Relaxed structures from a DFT study of interstitial N in InP (F-43m)

They can include metastable forms and reference structures, such as a clean host or a free molecule. Learned potentials proposed many of the starting structures, and made any amorphous part.

A periodic cell (In27NP27, charge -3), relaxed in r2SCAN+rVV10:
55
Lattice="-8.8286 0 8.8286 0 8.8286 8.8286 -8.8286 8.8286 0" pbc="T T T"
In -2.945 2.947 0.035
In -5.895 5.888 0.043
In -2.937 0.048 2.942
In -8.781 5.891 2.935
In -5.887 8.797 2.942
In -0.034 2.95 2.951
P -4.415 4.409 4.418
P -7.365 7.366 4.421
P -10.286 10.289 4.428
In -5.892 0.05 5.892
In -8.799 2.951 5.88
In -5.892 5.895 5.893
In -0.046 5.888 5.897
In -2.942 8.798 5.887
In -11.767 11.768 5.896
In -8.837 8.817 5.964
P -10.39 7.263 7.268
P -7.295 10.347 7.299
P -7.368 4.419 7.368
P -4.418 7.365 7.368
P -13.235 10.288 7.376
P -10.287 13.228 7.377
In -8.829 0.013 8.829
In -5.886 2.948 8.797
In -2.933 5.892 8.788
In -8.826 5.976 8.832
In -11.695 8.817 8.822
In -5.965 8.813 8.842
In -8.83 11.688 8.83
P -13.23 13.248 10.125
P -10.289 4.42 10.293
P -13.239 7.364 10.291
P -16.182 10.304 10.309
P -4.422 10.288 10.288
P -7.371 13.227 10.285
P -10.296 16.186 10.303
P -7.259 7.254 10.404
P -10.36 10.348 10.364
In -8.82 8.814 11.696
In -11.769 5.894 11.766
In -5.893 11.767 11.765
In -11.982 11.982 11.976
In -14.488 14.495 12.002
P -10.292 7.362 13.24
P -13.243 10.124 13.241
P -7.371 10.29 13.236
N -13.242 13.22 13.248
P -10.128 13.251 13.225
P -13.241 16.369 13.249
P -16.357 13.244 13.265
In -14.504 11.975 14.512
In -11.995 14.499 14.494
P -10.304 10.305 16.181
P -16.187 16.184 16.189
P -13.256 13.246 16.364

A periodic cell (In27NP27, charge -1), relaxed in r2SCAN+rVV10:
55
Lattice="-8.8286 0 8.8286 0 8.8286 8.8286 -8.8286 8.8286 0" pbc="T T T"
In -5.906 5.938 0.068
In -0.294 0.03 0.285
In -5.915 3.006 2.994
In -5.886 8.795 2.98
In -8.918 11.693 2.958
P -4.369 4.415 4.45
P -7.371 7.315 4.439
P -10.397 10.217 4.413
In -8.885 2.97 5.935
In -5.864 5.872 5.908
In -8.867 8.802 5.883
In -5.849 11.71 5.86
In -11.672 11.829 5.946
In -6.231 0.21 6.295
P -10.062 13.362 7.179
P -10.318 7.286 7.346
P -7.357 10.262 7.329
P -7.336 4.376 7.384
P -4.371 7.325 7.373
P -13.154 10.251 7.353
In -11.636 14.627 8.715
In -8.829 5.859 8.836
In -5.887 8.804 8.815
In -14.726 11.637 8.79
In -8.837 11.807 8.762
In -3.052 11.82 8.845
In -11.732 8.778 8.867
P -13.077 13.011 10.098
P -10.318 4.386 10.307
P -7.3 7.275 10.281
P -10.193 10.24 10.277
P -4.502 10.327 10.322
P -7.39 13.247 10.325
P -13.189 7.332 10.375
P -16.215 10.251 10.35
P -10.545 16.136 10.491
In -14.614 14.407 11.451
In -8.714 8.811 11.79
In -11.698 11.664 11.759
In -8.874 14.704 11.79
In -11.674 5.896 11.852
In -3.274 8.782 11.937
P -16.086 13.075 13.079
P -13.514 15.839 13.172
P -10.123 7.326 13.296
P -13.169 10.217 13.259
P -7.388 10.382 13.304
P -10.329 13.2 13.255
N -14.876 16.095 14.038
In -16.892 15.034 14.434
In -11.674 8.764 14.74
In -11.819 14.691 14.671
P -13.328 13.277 16.189
P -10.361 10.327 16.265
P -16.406 16.278 16.58

A periodic cell (In27NP27, charge +1), relaxed in r2SCAN+rVV10:
55
Lattice="-8.8286 0 8.8286 0 8.8286 8.8286 -8.8286 8.8286 0" pbc="T T T"
In -2.915 5.803 2.924
In -5.862 8.755 2.93
In -8.886 11.542 2.885
P -4.414 4.386 4.418
P -7.358 7.323 4.414
P -10.368 10.2 4.474
In -8.791 14.576 5.785
In -5.893 1.008 5.886
In -5.889 5.868 5.888
In -8.845 8.752 5.91
In -2.927 8.756 5.863
In -5.889 11.658 5.887
In -11.655 11.882 5.897
P -7.357 4.387 7.366
P -10.31 7.269 7.384
P -4.414 7.324 7.359
P -7.378 10.217 7.376
P -10.232 13.298 7.419
P -13.062 10.509 7.541
In -5.914 8.753 8.842
In -8.824 11.715 8.824
In -8.852 5.807 8.864
In -11.75 8.737 8.857
In -2.889 11.547 8.887
In -11.737 14.771 8.866
In -14.701 11.887 8.952
P -16.125 10.201 10.233
P -7.422 13.31 10.224
P -10.3 4.278 10.304
P -13.223 7.264 10.292
P -7.369 7.267 10.324
P -10.293 10.258 10.309
P -10.305 16.303 10.299
P -4.481 10.209 10.365
P -13.181 13.303 10.379
In -5.901 11.895 11.652
In -8.871 14.774 11.733
In -8.844 8.733 11.763
In -11.775 11.717 11.782
In -14.815 14.586 11.816
In -11.99 17.568 11.978
P -7.546 10.527 13.064
P -10.282 7.262 13.236
P -13.225 10.219 13.229
P -16.242 12.997 13.185
P -10.38 13.313 13.188
P -13.599 15.931 13.608
In -8.955 11.897 14.711
N -14.733 16.53 14.707
In -11.809 14.595 14.83
P -15.834 15.922 15.831
P -10.235 10.206 16.13
P -13.187 13.002 16.243
In -17.449 17.557 17.446
In -14.606 14.589 17.621

A periodic cell (In27NP27, charge +1, atomic moments summing to 1.1 μB), relaxed in r2SCAN+rVV10:
55
Lattice="-8.8286 0 8.8286 0 8.8286 8.8286 -8.8286 8.8286 0" pbc="T T T"
In -2.781 0.226 2.761
In -2.95 5.842 2.935
In -5.894 8.769 2.936
P -4.429 4.38 4.404
P -7.373 7.297 4.402
P -10.242 10.336 4.436
In -2.947 2.953 5.883
In -5.899 5.845 5.878
In -8.883 8.727 5.864
In -2.943 8.778 5.885
In -5.923 11.634 5.902
In -8.84 14.68 5.874
In -6.054 0.232 6.047
P -10.364 7.215 7.302
P -4.422 7.306 7.348
P -7.354 4.375 7.366
P -7.411 10.176 7.361
P -13.218 10.343 7.425
P -10.293 13.216 7.364
In -8.815 5.857 8.844
In -11.794 8.729 8.785
In -5.897 8.752 8.822
In -8.849 11.699 8.808
In -2.919 11.734 8.83
In -11.784 14.68 8.812
In -5.898 14.676 8.822
In -8.823 17.611 8.826
In -14.729 11.773 8.877
P -10.293 4.374 10.304
P -13.255 7.294 10.29
P -16.185 10.248 10.304
P -10.293 10.179 10.252
P -4.473 10.305 10.251
P -13.185 13.167 10.304
P -7.402 13.211 10.262
P -10.317 16.147 10.295
P -7.285 7.276 10.371
In -11.756 11.635 11.738
In -5.912 11.792 11.748
In -8.83 8.753 11.763
In -17.615 11.768 11.759
In -14.699 14.511 11.791
In -8.844 14.679 11.763
P -10.307 7.305 13.237
P -13.249 10.224 13.239
P -7.405 10.307 13.191
P -10.273 13.113 13.18
P -16.186 13.161 13.299
N -13.259 15.242 13.26
P -12.9 16.788 13.578
In -8.833 11.738 14.739
In -11.774 14.374 14.726
P -10.3 10.242 16.188
P -13.313 13.106 16.224
P -16.18 16.146 16.165

A periodic cell (In27NP27, charge -2, atomic moments summing to 0.7 μB), relaxed in r2SCAN+rVV10:
55
Lattice="-8.8286 0 8.8286 0 8.8286 8.8286 -8.8286 8.8286 0" pbc="T T T"
In -2.945 2.955 0.01
In -5.905 5.887 0.025
In -2.927 0.083 2.929
In -0.007 2.953 2.949
In -8.812 5.885 2.928
In -5.903 8.763 2.93
P -4.414 4.404 4.417
P -7.376 7.341 4.425
P -10.273 10.308 4.43
In -5.903 0.082 5.903
In -8.825 2.956 5.882
In -5.892 5.879 5.893
In -8.836 8.818 5.948
In -2.927 8.765 5.902
In -11.764 11.774 5.896
In -8.847 14.713 5.905
P -10.373 7.283 7.284
P -7.304 10.337 7.309
P -7.371 4.412 7.37
P -4.422 7.342 7.377
P -13.23 10.306 7.385
P -10.284 13.233 7.373
In -8.829 0.016 8.83
In -5.886 2.953 8.818
In -2.924 5.886 8.808
In -8.827 5.964 8.832
In -11.711 8.818 8.823
In -5.947 8.816 8.84
In -8.829 11.706 8.831
P -13.222 13.244 10.189
P -10.286 4.412 10.291
P -13.234 7.343 10.285
P -16.176 10.297 10.312
P -4.426 10.308 10.277
P -7.372 13.234 10.29
P -10.301 16.197 10.303
P -7.275 7.275 10.385
P -10.351 10.337 10.356
In -8.82 8.815 11.712
In -11.766 5.878 11.767
In -5.894 11.774 11.765
In -11.956 11.882 11.949
In -14.505 14.576 11.976
P -10.281 7.34 13.237
P -13.243 10.096 13.245
P -7.384 10.309 13.233
N -13.241 13.247 13.247
P -10.201 13.247 13.223
P -13.242 16.407 13.246
P -16.287 13.243 13.267
In -14.532 11.881 14.54
In -11.979 14.582 14.517
P -10.309 10.298 16.179
P -16.184 16.196 16.188
P -13.264 13.248 16.299

A periodic cell (In27NP27, atomic moments summing to 0.6 μB), relaxed in r2SCAN+rVV10:
55
Lattice="-8.8286 0 8.8286 0 8.8286 8.8286 -8.8286 8.8286 0" pbc="T T T"
In -2.972 2.967 0.017
In -8.996 8.819 0.177
In -5.902 2.98 2.949
In -3.006 0.086 3.026
In -2.939 5.895 2.959
In -5.903 8.815 2.953
In -8.823 11.793 2.977
P -4.418 4.418 4.428
P -7.37 7.332 4.424
P -10.288 10.325 4.448
In -2.943 2.967 5.903
In -5.893 5.88 5.903
In -8.835 8.815 5.889
In -2.941 8.817 5.914
In -5.881 11.758 5.886
In -6.186 0.15 6.128
P -10.298 7.306 7.339
P -13.227 10.261 7.341
P -7.354 4.381 7.369
P -4.414 7.336 7.38
P -7.351 10.276 7.361
P -10.277 13.241 7.359
In -8.822 5.869 8.84
In -11.781 8.775 8.813
In -5.881 8.82 8.845
In -14.737 11.686 8.803
In -8.831 11.75 8.829
In -11.769 14.684 8.832
P -13.205 13.094 10.218
P -10.303 4.412 10.319
P -13.254 7.339 10.31
P -7.323 7.313 10.314
P -10.277 10.223 10.274
P -16.22 10.283 10.335
P -4.441 10.323 10.313
P -7.363 13.243 10.282
P -10.427 16.148 10.429
In -14.698 14.537 11.643
In -8.812 8.782 11.783
In -11.752 11.686 11.755
In -8.83 14.692 11.772
P -13.07 15.888 13.077
P -7.386 10.316 13.22
P -10.232 13.116 13.209
P -10.289 7.344 13.271
P -13.242 10.267 13.254
P -16.165 13.245 13.256
N -14.343 16.019 14.098
In -11.647 14.539 14.715
In -17.602 14.743 14.736
In -8.825 11.723 14.754
P -10.329 10.29 16.236
P -13.255 13.243 16.184
P -16.37 16.216 16.384
In -14.732 14.744 17.63

A periodic cell (In27NP27, atomic moments summing to 0.5 μB), relaxed in r2SCAN+rVV10:
55
Lattice="-8.8286 0 8.8286 0 8.8286 8.8286 -8.8286 8.8286 0" pbc="T T T"
In -8.783 5.948 2.935
In -2.973 5.891 2.955
In -0.237 2.982 3.051
P -4.444 4.418 4.426
P -7.27 7.431 4.365
P -10.425 10.266 4.492
In -8.805 8.845 5.843
In -8.78 2.936 5.915
In -3.004 2.951 5.918
In -11.74 5.883 5.887
In -5.929 5.882 5.906
In -2.906 8.789 5.916
In -5.89 11.766 5.88
P -10.226 7.325 7.339
P -13.205 10.224 7.341
P -10.301 13.232 7.343
P -4.415 7.338 7.359
P -7.358 10.298 7.353
P -7.291 4.328 7.45
In -0.086 8.716 8.738
In -8.798 5.849 8.842
In -11.698 8.799 8.808
In -5.888 8.823 8.818
In -8.832 11.776 8.823
In -2.962 11.76 8.817
In -11.753 14.718 8.818
In -14.461 11.767 8.854
P -10.36 4.438 10.285
P -13.199 7.332 10.253
P -7.346 7.342 10.303
P -10.284 10.293 10.307
P -4.429 10.293 10.296
P -7.358 13.249 10.292
P -13.137 13.282 10.349
P -10.342 16.159 10.307
N -15.115 10.538 10.454
P -16.678 10.069 10.55
In -8.822 8.816 11.771
In -2.989 8.804 11.77
In -14.451 8.893 11.776
In -11.693 11.802 11.817
In -5.894 11.776 11.765
In -14.721 14.678 11.757
P -10.289 7.331 13.241
P -7.346 10.284 13.241
P -16.201 13.178 13.199
P -13.255 16.135 13.244
P -13.124 10.341 13.331
P -10.204 13.273 13.272
In -17.637 14.669 14.679
In -14.712 17.632 14.694
P -10.302 10.305 16.176
P -13.241 13.241 16.167
P -16.181 16.148 16.154
In -14.711 14.706 17.646

A periodic cell (In27NP27, atomic moments summing to 0.5 μB), relaxed in r2SCAN+rVV10:
55
Lattice="-8.8286 0 8.8286 0 8.8286 8.8286 -8.8286 8.8286 0" pbc="T T T"
In -8.821 8.824 0.022
In -2.937 5.86 2.987
In -8.793 11.755 2.96
P -7.285 7.296 4.329
P -4.428 4.388 4.433
P -10.333 10.34 4.365
In -8.765 8.845 5.617
In -8.836 2.939 5.895
In -5.885 5.88 5.901
In -5.884 11.736 5.924
In -11.766 11.774 5.896
In -8.811 14.705 5.895
N -10.146 7.351 6.197
P -7.415 10.209 7.316
P -7.371 4.414 7.366
P -4.402 7.339 7.359
P -13.248 10.294 7.351
P -10.295 13.234 7.362
P -10.51 7.093 7.759
In -5.89 2.943 8.813
In -11.76 2.965 8.817
In -5.896 8.809 8.81
In -8.836 11.729 8.801
In -11.764 14.708 8.84
In -11.876 8.863 8.919
In -8.772 5.774 8.985
P -7.342 13.204 10.243
P -13.254 7.31 10.346
P -7.329 7.35 10.334
P -16.159 10.287 10.307
P -10.298 10.28 10.306
P -4.432 10.307 10.257
P -13.241 13.222 10.3
P -10.301 16.179 10.315
P -10.306 4.345 10.384
In -2.961 8.852 11.746
In -8.809 14.681 11.729
In -14.678 8.813 11.762
In -8.831 8.817 11.779
In -11.778 11.737 11.759
In -5.89 11.767 11.759
In -14.708 14.687 11.78
P -7.365 10.301 13.243
P -10.269 13.18 13.176
P -13.293 16.227 13.201
P -10.288 7.34 13.26
P -13.237 10.281 13.255
P -16.163 13.218 13.267
In -11.763 14.714 14.489
In -11.757 8.825 14.723
In -5.911 8.835 14.723
P -13.189 13.26 16.125
P -10.288 10.289 16.202
P -16.178 16.175 16.204
In -14.675 14.697 17.631

A periodic cell (In27NP27, charge -1), relaxed in r2SCAN+rVV10:
55
Lattice="-8.8286 0 8.8286 0 8.8286 8.8286 -8.8286 8.8286 0" pbc="T T T"
In -2.915 2.896 0.03
N -6.832 6.182 1.432
In -6.191 8.092 2.618
In -5.895 3.059 2.939
In -8.761 11.665 2.936
In -11.774 8.837 2.962
P -4.38 4.491 4.409
P -10.294 10.3 4.446
P -7.517 7.25 4.584
In -5.85 0.117 5.797
In -3.03 8.841 5.827
In -5.859 11.656 5.817
In -2.905 3.031 5.869
In -5.91 5.846 5.952
In -11.864 5.899 6.034
In -8.814 8.903 5.981
P -13.173 10.344 7.329
P -7.355 4.329 7.423
P -10.265 7.362 7.398
P -4.445 7.351 7.388
P -10.269 13.321 7.354
P -7.368 10.391 7.452
In -14.377 6.245 8.593
In -11.525 9.067 8.808
In -8.808 17.508 8.843
In -8.801 5.869 8.858
In -5.89 8.86 8.854
In -14.704 11.672 8.878
In -8.68 12.081 8.92
In -11.793 14.72 8.858
P -12.889 7.511 10.209
P -10.233 4.339 10.316
P -7.343 7.36 10.328
P -16.154 10.123 10.315
P -10.151 10.508 10.347
P -13.252 13.197 10.318
P -4.432 10.323 10.358
P -10.329 16.128 10.384
P -7.463 13.56 10.653
In -11.684 5.891 11.73
In -8.808 8.876 11.771
In -11.919 11.625 11.837
In -14.705 14.695 11.787
In -9.175 14.621 12.116
P -13.474 10.029 13.087
P -10.275 7.393 13.226
P -7.358 10.392 13.223
P -16.171 13.196 13.235
P -13.233 16.175 13.264
P -10.561 13.072 13.469
In -8.793 5.914 14.662
In -8.871 11.705 14.805
P -16.131 16.268 16.028
P -10.332 10.172 16.229
P -13.296 13.144 16.239

A periodic cell (In27NP27, charge -1), relaxed in r2SCAN+rVV10:
55
Lattice="-8.8286 0 8.8286 0 8.8286 8.8286 -8.8286 8.8286 0" pbc="T T T"
In -3.012 2.949 0.124
In -5.519 3.272 2.763
In -5.891 8.731 2.987
In -8.827 11.759 2.96
P -4.029 4.608 4.312
P -7.328 7.182 4.43
P -10.251 10.223 4.428
N -6.589 3.094 4.536
In -6.155 5.164 5.56
In -11.713 11.776 5.838
In -5.94 0.031 5.909
In -8.768 8.725 5.875
In -5.883 11.754 5.889
In -3.08 8.695 5.953
P -4.634 7.108 7.197
P -7.337 10.248 7.342
P -13.245 10.351 7.323
P -10.292 13.27 7.346
P -10.311 7.349 7.367
P -7.521 4.31 7.485
In -5.843 8.723 8.75
In -14.692 5.938 8.8
In -3.046 5.9 8.754
In -11.764 8.906 8.783
In -8.797 11.794 8.766
In -8.813 5.952 8.886
In -14.767 11.72 8.864
In -8.884 17.591 8.907
P -7.319 13.266 10.214
P -10.268 4.439 10.321
P -13.185 7.398 10.272
P -4.453 10.216 10.337
P -10.291 10.366 10.268
P -13.287 13.225 10.295
P -10.358 16.067 10.326
P -7.362 7.444 10.355
P -16.203 10.214 10.356
In -11.509 6.154 11.741
In -5.907 5.902 11.767
In -8.677 9.133 11.808
In -11.818 11.761 11.773
In -8.834 14.617 11.77
In -11.764 17.613 11.798
P -10.135 7.587 13.288
P -13.259 10.243 13.259
P -16.188 13.243 13.259
P -10.351 13.19 13.282
P -13.283 16.19 13.276
P -7.455 10.538 13.598
In -8.828 5.925 14.712
In -11.794 14.714 14.717
In -9.165 11.688 14.982
P -13.24 13.222 16.209
P -16.2 16.204 16.22
P -10.528 10.154 16.376

A periodic cell (In64NP64, charge -1), relaxed in r2SCAN+rVV10:
129
Lattice="-11.7714 0 11.7714 0 11.7714 11.7714 -11.7714 11.7714 0" pbc="T T T"
In -8.844 8.88 0.056
In -0.23 0.074 0.23
In -2.965 5.891 2.947
In -0.036 2.942 2.98
In -8.844 5.913 2.951
In -8.835 11.775 2.958
P -4.433 4.417 4.422
P -7.345 7.367 4.426
P -10.309 10.3 4.425
P -13.289 13.231 4.436
In -3.005 2.915 5.911
In -8.844 3 5.908
In -0.059 5.827 5.876
In -5.854 5.923 5.909
In -8.825 8.834 5.894
In -11.792 11.767 5.892
In -8.817 14.7 5.884
P -16.27 13.189 7.339
P -7.341 4.449 7.366
P -10.305 7.359 7.362
P -4.354 7.37 7.374
P -13.269 10.292 7.357
P -7.337 10.296 7.359
P -10.296 13.229 7.352
P -13.289 16.156 7.368
In -5.853 2.979 8.82
In -8.828 5.897 8.844
In -11.786 8.828 8.828
In -5.843 8.835 8.828
In -14.755 11.768 8.821
In -8.816 11.765 8.827
In -11.766 14.715 8.816
In -11.83 3.009 8.851
In -14.597 17.746 8.899
In -9.128 0.225 9.179
P -13.001 19.3 10.11
P -10.302 4.423 10.317
P -13.256 7.349 10.299
P -7.331 7.359 10.297
P -16.217 10.267 10.274
P -10.294 10.289 10.294
P -4.36 10.291 10.3
P -13.249 13.233 10.275
P -7.338 13.235 10.295
P -19.07 13.271 10.318
P -16.134 16.212 10.279
P -10.297 16.189 10.286
In -11.797 17.736 11.688
In -14.586 20.531 11.663
In -11.789 5.884 11.78
In -14.735 8.826 11.76
In -8.815 8.818 11.766
In -17.64 11.749 11.781
In -11.775 11.769 11.752
In -5.859 11.757 11.758
In -20.614 14.683 11.767
In -14.695 14.721 11.762
In -8.826 14.719 11.751
In -3.003 14.74 11.802
In -17.631 17.642 11.759
In -5.947 17.701 11.766
P -10.296 7.342 13.232
P -16.203 7.36 13.243
P -13.24 10.285 13.22
P -7.338 10.293 13.229
P -16.147 13.221 13.233
P -10.29 13.234 13.217
P -19.099 16.115 13.187
P -13.202 16.205 13.197
P -7.385 16.204 13.244
P -16.112 19.12 13.17
P -13.261 4.415 13.258
P -19.096 10.309 13.291
P -4.455 13.249 13.278
P -22.097 13.264 13.292
P -10.318 19.135 13.254
P -13.403 22.044 13.369
In -8.85 5.764 14.614
In -17.589 20.577 14.637
In -11.766 8.828 14.699
In -14.672 11.767 14.721
In -8.828 11.76 14.699
In -17.633 14.68 14.699
In -11.744 14.737 14.679
In -5.932 14.733 14.73
In -14.692 17.64 14.683
In -11.79 20.609 14.719
In -17.617 8.845 14.758
In -3.081 11.756 14.829
P -18.995 18.916 15.955
P -13.237 7.35 16.171
P -16.114 10.294 16.226
P -10.262 10.254 16.163
P -19.106 13.229 16.192
P -13.166 13.233 16.162
P -7.418 13.272 16.192
P -16.13 16.129 16.155
P -22.078 16.162 16.189
P -10.315 16.216 16.189
P -13.266 19.133 16.186
P -16.326 22.057 16.287
In -20.527 20.306 17.331
In -14.663 14.67 17.638
In -17.609 17.585 17.625
In -14.608 8.846 17.714
In -17.62 11.764 17.665
In -11.677 11.789 17.663
In -11.796 17.672 17.664
In -14.748 20.593 17.655
In -6.136 11.713 17.758
P -21.977 18.99 18.974
P -19.352 21.733 19
P -16.119 13.206 19.136
P -19.086 16.147 19.12
P -13.282 16.209 19.128
P -16.191 19.087 19.114
P -13.076 10.299 19.155
P -10.339 13.363 19.169
N -20.729 22.027 19.828
In -22.78 20.975 20.296
In -17.69 20.576 20.534
In -14.619 11.732 20.605
In -17.613 14.679 20.59
In -20.566 17.627 20.581
In -14.743 17.653 20.612
P -13.281 13.291 22.115
P -16.231 16.208 22.092
P -19.186 19.174 22.072
P -22.236 22.201 22.434

A periodic cell (In64NP64, charge +1, atomic moments summing to 1.1 μB), relaxed in r2SCAN+rVV10:
129
Lattice="-11.7714 0 11.7714 0 11.7714 11.7714 -11.7714 11.7714 0" pbc="T T T"
In -2.932 2.942 0.011
In -5.87 5.854 0.031
In -8.823 8.836 0.019
In -11.772 11.78 0.017
In -5.863 2.987 2.916
In -8.831 5.899 2.943
In -11.768 8.825 2.949
In -5.88 8.824 2.949
In -14.695 11.781 2.938
In -11.766 14.713 2.949
In -8.828 11.769 2.952
P -4.4 4.436 4.413
P -7.358 7.36 4.416
P -10.299 10.295 4.418
P -13.237 13.247 4.424
In -5.697 0.262 5.708
In -8.827 2.997 5.889
In -2.886 3.009 5.877
In -11.774 5.899 5.885
In -5.875 5.903 5.884
In -14.698 8.836 5.894
In -8.826 8.83 5.891
In -2.94 8.828 5.889
In -11.765 11.769 5.888
In -5.881 11.761 5.891
In -8.828 14.698 5.888
In -11.776 17.643 5.885
P -7.354 4.443 7.362
P -10.302 7.361 7.36
P -4.407 7.362 7.365
P -13.238 10.299 7.362
P -7.353 10.295 7.363
P -10.297 13.231 7.364
P -16.115 13.338 7.381
P -13.218 16.201 7.39
In -5.877 3 8.838
In -14.687 5.857 8.846
In -8.832 5.903 8.84
In -11.77 8.825 8.837
In -5.881 8.832 8.835
In -0.007 8.837 8.828
In -14.741 11.737 8.824
In -8.826 11.76 8.835
In -2.942 11.773 8.839
In -11.787 14.671 8.841
In -5.879 14.698 8.836
In -14.704 17.676 8.84
In -11.799 2.988 8.852
In -8.854 17.578 8.852
In -8.997 0.264 9.015
P -16.26 10.235 10.23
P -10.303 4.437 10.316
P -13.247 7.361 10.307
P -7.351 7.362 10.308
P -10.301 10.296 10.306
P -4.407 10.298 10.308
P -13.27 13.204 10.305
P -7.355 13.232 10.306
P -10.324 16.13 10.327
P -16.167 16.207 10.319
P -13.228 19.138 10.315
P -19.103 13.341 10.376
In -8.838 3.01 11.832
In -11.775 5.905 11.791
In -14.728 8.839 11.761
In -8.828 8.829 11.774
In -17.664 11.737 11.751
In -11.777 11.757 11.779
In -5.876 11.773 11.773
In -14.714 14.702 11.774
In -8.831 14.679 11.79
In -11.771 17.644 11.776
In -17.647 17.676 11.782
In -14.707 20.604 11.779
P -16.182 7.36 13.243
P -7.351 10.302 13.241
P -16.182 13.205 13.22
P -4.409 13.244 13.249
P -13.242 16.173 13.245
P -7.376 16.183 13.244
P -10.306 19.131 13.237
P -13.233 22.072 13.25
P -13.236 4.415 13.252
P -10.291 7.366 13.261
P -19.126 10.298 13.252
P -13.23 10.279 13.258
P -22.062 13.247 13.251
P -10.304 13.214 13.265
P -19.097 16.203 13.271
P -16.172 19.138 13.257
In -14.696 5.905 14.712
In -5.887 8.836 14.706
In -8.819 11.749 14.724
In -14.708 11.758 14.712
In -17.647 14.673 14.703
In -11.769 14.707 14.718
In -20.602 17.645 14.713
In -14.712 17.645 14.716
In -11.73 8.842 14.757
P -7.382 13.314 16.141
P -13.226 7.365 16.197
P -16.181 10.295 16.188
P -19.124 13.231 16.191
P -13.222 13.215 16.185
P -16.161 16.133 16.165
P -22.065 16.18 16.193
P -10.31 16.202 16.178
P -19.078 19.073 16.161
P -13.251 19.13 16.182
P -16.178 22.072 16.186
P -10.211 10.275 16.276
In -17.636 17.58 17.634
In -11.762 11.75 17.668
In -14.698 14.681 17.657
In -20.596 20.394 17.666
P -13.244 10.302 19.136
P -16.181 13.232 19.133
P -10.344 13.314 19.105
P -19.125 16.163 19.134
P -13.244 16.185 19.113
P -16.134 19.046 19.077
N -19.15 21.136 19.131
P -22.1 19.069 19.181
P -18.839 22.692 19.411
In -17.647 20.309 20.619
P -13.236 13.244 22.078
P -16.18 16.173 22.078
P -19.185 19.041 22.13
P -22.066 22.074 22.076

A periodic cell (In64NP64, atomic moments summing to 0.6 μB), relaxed in r2SCAN+rVV10:
129
Lattice="-11.7714 0 11.7714 0 11.7714 11.7714 -11.7714 11.7714 0" pbc="T T T"
In -0.15 0.026 0.15
In -5.903 2.962 2.948
In -2.95 5.895 2.949
In -5.891 8.828 2.945
In -8.847 11.764 2.947
In -0.026 2.946 2.972
P -4.421 4.423 4.42
P -7.365 7.357 4.415
P -10.315 10.29 4.419
P -13.267 13.236 4.433
In -5.895 0.067 5.908
In -8.838 2.969 5.891
In -2.941 2.966 5.896
In -5.89 5.896 5.89
In -8.838 8.823 5.889
In -2.938 8.828 5.895
In -11.784 11.764 5.891
In -5.889 11.757 5.889
In -8.833 14.7 5.886
In -11.774 17.664 5.907
P -7.365 4.427 7.364
P -10.309 7.348 7.36
P -4.415 7.358 7.364
P -13.251 10.285 7.359
P -7.363 10.289 7.362
P -10.306 13.232 7.36
P -16.175 13.273 7.374
P -13.241 16.192 7.371
In -5.895 2.959 8.832
In -8.844 5.881 8.841
In -11.78 8.816 8.833
In -5.89 8.823 8.836
In -14.719 11.764 8.823
In -8.834 11.761 8.832
In -2.946 11.764 8.845
In -11.771 14.71 8.831
In -5.888 14.699 8.832
In -14.713 17.664 8.841
In -9.114 0.151 9.054
P -10.312 4.401 10.309
P -13.248 7.338 10.302
P -7.362 7.347 10.306
P -16.195 10.274 10.275
P -10.304 10.285 10.302
P -4.42 10.292 10.311
P -19.133 13.248 10.301
P -13.243 13.229 10.296
P -7.363 13.232 10.304
P -16.186 16.185 10.305
P -10.298 16.185 10.297
P -13.228 19.136 10.289
In -11.782 5.873 11.781
In -14.716 8.82 11.768
In -8.834 8.815 11.777
In -17.678 11.738 11.752
In -11.769 11.764 11.771
In -5.894 11.764 11.782
In -20.618 14.691 11.777
In -14.716 14.702 11.765
In -8.833 14.711 11.77
In -2.981 14.719 11.797
In -17.664 17.645 11.776
In -11.775 17.657 11.767
In -5.914 17.671 11.774
In -14.716 20.582 11.768
P -10.304 7.338 13.246
P -16.195 7.358 13.242
P -19.14 10.296 13.247
P -13.236 10.284 13.238
P -7.362 10.286 13.25
P -16.186 13.206 13.214
P -10.296 13.232 13.244
P -19.122 16.135 13.222
P -13.24 16.171 13.234
P -7.373 16.192 13.242
P -16.183 19.109 13.239
P -10.3 19.133 13.23
P -13.26 4.411 13.256
P -4.442 13.238 13.268
P -22.1 13.25 13.275
P -13.339 22.044 13.334
In -11.765 8.822 14.719
In -14.714 11.754 14.705
In -8.823 11.766 14.721
In -17.654 14.667 14.698
In -11.771 14.704 14.711
In -20.619 17.577 14.666
In -14.714 17.635 14.709
In -8.843 17.666 14.711
In -17.65 20.585 14.705
In -11.776 20.584 14.715
In -14.785 23.535 14.78
P -19.09 19.003 16.089
P -13.241 7.357 16.193
P -16.184 10.292 16.188
P -10.274 10.278 16.198
P -19.134 13.225 16.187
P -13.226 13.208 16.174
P -7.376 13.267 16.19
P -16.169 16.129 16.162
P -22.087 16.178 16.205
P -10.312 16.19 16.18
P -13.245 19.109 16.18
P -16.235 22.054 16.232
In -20.6 20.423 17.523
In -14.706 14.669 17.647
In -17.643 17.588 17.635
In -14.708 20.587 17.647
In -11.762 11.745 17.669
In -11.781 17.648 17.663
P -18.919 21.767 18.922
P -13.24 10.297 19.142
P -16.188 13.225 19.134
P -10.35 13.293 19.117
P -19.132 16.168 19.132
P -13.246 16.153 19.115
P -16.102 19.01 19.083
P -22.07 19.133 19.136
N -20.176 21.937 19.947
In -11.809 14.719 20.621
In -14.683 17.59 20.619
In -20.598 17.657 20.593
In -17.525 20.422 20.599
In -23.501 20.642 20.619
P -13.281 13.253 22.103
P -16.213 16.183 22.087
P -19.148 19.143 22.068
P -22.252 22.119 22.258
In -20.626 20.64 23.522
